Relaxed structures: Sn8Si7C

Hydrostatic pressure was applied to Sn8Si7C. The atoms and the lattice relaxed at each pressure.

Sn8Si7C (R3m), relaxed in PBEsol (VASP):
{"group": "R3m", "cell": {"a": 4.151, "c": 82.067}, "sites": [["C", "3a", 0, 0, 0.1541], ["Si", "3a", 0, 0, 0.0647], ["Si", "3a", 0, 0, 0.4409], ["Si", "3a", 0, 0, 0.5254], ["Si", "3a", 0, 0, 0.6603], ["Si", "3a", 0, 0, 0.6888], ["Si", "3a", 0, 0, 0.782], ["Si", "3a", 0, 0, 0.937], ["Sn", "3a", 0, 0, 0.0332], ["Sn", "3a", 0, 0, 0.1807], ["Sn", "3a", 0, 0, 0.2816], ["Sn", "3a", 0, 0, 0.3159], ["Sn", "3a", 0, 0, 0.4091], ["Sn", "3a", 0, 0, 0.5566], ["Sn", "3a", 0, 0, 0.8139], ["Sn", "3a", 0, 0, 0.9058]]}

Sn8Si7C (R3m), relaxed in BEEF-vdW (VASP):
{"group": "R3m", "cell": {"a": 4.22, "c": 83.424}, "sites": [["C", "3a", 0, 0, 0.1541], ["Si", "3a", 0, 0, 0.0647], ["Si", "3a", 0, 0, 0.4407], ["Si", "3a", 0, 0, 0.5254], ["Si", "3a", 0, 0, 0.6606], ["Si", "3a", 0, 0, 0.6888], ["Si", "3a", 0, 0, 0.7818], ["Si", "3a", 0, 0, 0.9371], ["Sn", "3a", 0, 0, 0.0332], ["Sn", "3a", 0, 0, 0.1807], ["Sn", "3a", 0, 0, 0.2816], ["Sn", "3a", 0, 0, 0.3163], ["Sn", "3a", 0, 0, 0.409], ["Sn", "3a", 0, 0, 0.5565], ["Sn", "3a", 0, 0, 0.8138], ["Sn", "3a", 0, 0, 0.9058]]}

Sn8Si7C (R3m), at 1 GPa, relaxed in r2SCAN (VASP):
{"group": "R3m", "cell": {"a": 4.147, "c": 81.892}, "sites": [["C", "3a", 0, 0, 0.1543], ["Si", "3a", 0, 0, 0.0646], ["Si", "3a", 0, 0, 0.4407], ["Si", "3a", 0, 0, 0.5257], ["Si", "3a", 0, 0, 0.6602], ["Si", "3a", 0, 0, 0.6887], ["Si", "3a", 0, 0, 0.782], ["Si", "3a", 0, 0, 0.937], ["Sn", "3a", 0, 0, 0.0331], ["Sn", "3a", 0, 0, 0.1811], ["Sn", "3a", 0, 0, 0.2814], ["Sn", "3a", 0, 0, 0.3158], ["Sn", "3a", 0, 0, 0.409], ["Sn", "3a", 0, 0, 0.5568], ["Sn", "3a", 0, 0, 0.8139], ["Sn", "3a", 0, 0, 0.9057]]}

Sn8Si7C (R3m), at 1 GPa, relaxed in PBEsol (VASP):
{"group": "R3m", "cell": {"a": 4.129, "c": 81.697}, "sites": [["C", "3a", 0, 0, 0.1539], ["Si", "3a", 0, 0, 0.0647], ["Si", "3a", 0, 0, 0.4409], ["Si", "3a", 0, 0, 0.5254], ["Si", "3a", 0, 0, 0.6603], ["Si", "3a", 0, 0, 0.6888], ["Si", "3a", 0, 0, 0.782], ["Si", "3a", 0, 0, 0.937], ["Sn", "3a", 0, 0, 0.0333], ["Sn", "3a", 0, 0, 0.1807], ["Sn", "3a", 0, 0, 0.2816], ["Sn", "3a", 0, 0, 0.3159], ["Sn", "3a", 0, 0, 0.4092], ["Sn", "3a", 0, 0, 0.5565], ["Sn", "3a", 0, 0, 0.8139], ["Sn", "3a", 0, 0, 0.9058]]}

Sn8Si7C (R3m), at 1 GPa, relaxed in BEEF-vdW (VASP):
{"group": "R3m", "cell": {"a": 4.195, "c": 82.976}, "sites": [["C", "3a", 0, 0, 0.154], ["Si", "3a", 0, 0, 0.0647], ["Si", "3a", 0, 0, 0.4408], ["Si", "3a", 0, 0, 0.5253], ["Si", "3a", 0, 0, 0.6606], ["Si", "3a", 0, 0, 0.6888], ["Si", "3a", 0, 0, 0.7818], ["Si", "3a", 0, 0, 0.9371], ["Sn", "3a", 0, 0, 0.0332], ["Sn", "3a", 0, 0, 0.1807], ["Sn", "3a", 0, 0, 0.2816], ["Sn", "3a", 0, 0, 0.3162], ["Sn", "3a", 0, 0, 0.409], ["Sn", "3a", 0, 0, 0.5565], ["Sn", "3a", 0, 0, 0.8137], ["Sn", "3a", 0, 0, 0.9059]]}

Sn8Si7C (R3m), at 2 GPa, relaxed in r2SCAN (VASP):
{"group": "R3m", "cell": {"a": 4.125, "c": 81.614}, "sites": [["C", "3a", 0, 0, 0.1542], ["Si", "3a", 0, 0, 0.0646], ["Si", "3a", 0, 0, 0.4407], ["Si", "3a", 0, 0, 0.5256], ["Si", "3a", 0, 0, 0.6602], ["Si", "3a", 0, 0, 0.6887], ["Si", "3a", 0, 0, 0.7821], ["Si", "3a", 0, 0, 0.937], ["Sn", "3a", 0, 0, 0.0331], ["Sn", "3a", 0, 0, 0.181], ["Sn", "3a", 0, 0, 0.2815], ["Sn", "3a", 0, 0, 0.3158], ["Sn", "3a", 0, 0, 0.409], ["Sn", "3a", 0, 0, 0.5568], ["Sn", "3a", 0, 0, 0.8139], ["Sn", "3a", 0, 0, 0.9058]]}

Sn8Si7C (R3m), at 2 GPa, relaxed in PBEsol (VASP):
{"group": "R3m", "cell": {"a": 4.108, "c": 81.369}, "sites": [["C", "3a", 0, 0, 0.8462], ["Si", "3a", 0, 0, 0.0629], ["Si", "3a", 0, 0, 0.218], ["Si", "3a", 0, 0, 0.3112], ["Si", "3a", 0, 0, 0.3397], ["Si", "3a", 0, 0, 0.4746], ["Si", "3a", 0, 0, 0.559], ["Si", "3a", 0, 0, 0.9352], ["Sn", "3a", 0, 0, 0.0942], ["Sn", "3a", 0, 0, 0.1862], ["Sn", "3a", 0, 0, 0.4435], ["Sn", "3a", 0, 0, 0.5908], ["Sn", "3a", 0, 0, 0.6841], ["Sn", "3a", 0, 0, 0.7184], ["Sn", "3a", 0, 0, 0.8194], ["Sn", "3a", 0, 0, 0.9667]]}

Sn8Si7C (R3m), at 2 GPa, relaxed in BEEF-vdW (VASP):
{"group": "R3m", "cell": {"a": 4.171, "c": 82.573}, "sites": [["C", "3a", 0, 0, 0.1539], ["Si", "3a", 0, 0, 0.0647], ["Si", "3a", 0, 0, 0.4408], ["Si", "3a", 0, 0, 0.5253], ["Si", "3a", 0, 0, 0.6606], ["Si", "3a", 0, 0, 0.6888], ["Si", "3a", 0, 0, 0.7818], ["Si", "3a", 0, 0, 0.9372], ["Sn", "3a", 0, 0, 0.0332], ["Sn", "3a", 0, 0, 0.1807], ["Sn", "3a", 0, 0, 0.2817], ["Sn", "3a", 0, 0, 0.3162], ["Sn", "3a", 0, 0, 0.4091], ["Sn", "3a", 0, 0, 0.5564], ["Sn", "3a", 0, 0, 0.8137], ["Sn", "3a", 0, 0, 0.9059]]}

Sn8Si7C (R3m), at 4 GPa, relaxed in r2SCAN (VASP):
{"group": "R3m", "cell": {"a": 4.089, "c": 80.987}, "sites": [["C", "3a", 0, 0, 0.154], ["Si", "3a", 0, 0, 0.0646], ["Si", "3a", 0, 0, 0.4408], ["Si", "3a", 0, 0, 0.5256], ["Si", "3a", 0, 0, 0.6602], ["Si", "3a", 0, 0, 0.6887], ["Si", "3a", 0, 0, 0.7821], ["Si", "3a", 0, 0, 0.937], ["Sn", "3a", 0, 0, 0.0332], ["Sn", "3a", 0, 0, 0.181], ["Sn", "3a", 0, 0, 0.2815], ["Sn", "3a", 0, 0, 0.3158], ["Sn", "3a", 0, 0, 0.4091], ["Sn", "3a", 0, 0, 0.5567], ["Sn", "3a", 0, 0, 0.814], ["Sn", "3a", 0, 0, 0.9058]]}

Sn8Si7C (R3m), at 4 GPa, relaxed in PBEsol (VASP):
{"group": "R3m", "cell": {"a": 4.058, "c": 81.022}, "sites": [["C", "3a", 0, 0, 0.8464], ["Si", "3a", 0, 0, 0.0629], ["Si", "3a", 0, 0, 0.2179], ["Si", "3a", 0, 0, 0.3111], ["Si", "3a", 0, 0, 0.3395], ["Si", "3a", 0, 0, 0.4748], ["Si", "3a", 0, 0, 0.5591], ["Si", "3a", 0, 0, 0.9352], ["Sn", "3a", 0, 0, 0.0939], ["Sn", "3a", 0, 0, 0.1862], ["Sn", "3a", 0, 0, 0.4439], ["Sn", "3a", 0, 0, 0.5907], ["Sn", "3a", 0, 0, 0.684], ["Sn", "3a", 0, 0, 0.7181], ["Sn", "3a", 0, 0, 0.8196], ["Sn", "3a", 0, 0, 0.9665]]}

Sn8Si7C (R3m), at 4 GPa, relaxed in BEEF-vdW (VASP):
{"group": "R3m", "cell": {"a": 4.129, "c": 81.852}, "sites": [["C", "3a", 0, 0, 0.8463], ["Si", "3a", 0, 0, 0.0628], ["Si", "3a", 0, 0, 0.2182], ["Si", "3a", 0, 0, 0.3112], ["Si", "3a", 0, 0, 0.3394], ["Si", "3a", 0, 0, 0.4747], ["Si", "3a", 0, 0, 0.5591], ["Si", "3a", 0, 0, 0.9352], ["Sn", "3a", 0, 0, 0.094], ["Sn", "3a", 0, 0, 0.1864], ["Sn", "3a", 0, 0, 0.4437], ["Sn", "3a", 0, 0, 0.5908], ["Sn", "3a", 0, 0, 0.6838], ["Sn", "3a", 0, 0, 0.7183], ["Sn", "3a", 0, 0, 0.8194], ["Sn", "3a", 0, 0, 0.9667]]}
